Relaxed structures: LuTaO4

Hydrostatic pressure was applied to LuTaO4. The atoms and the lattice relaxed at each pressure.

LuTaO4 (P-4m2), at 12 GPa, relaxed in PBEsol (VASP) (doubtful):
{"group": "P-4m2", "cell": {"a": 3.479, "c": 5.095}, "sites": [["Lu", "1a", 0, 0, 0], ["O", "2g", 0, 0.5, 0.3024], ["O", "2g", 0, 0.5, 0.7652], ["Ta", "1c", 0.5, 0.5, 0.5]]}
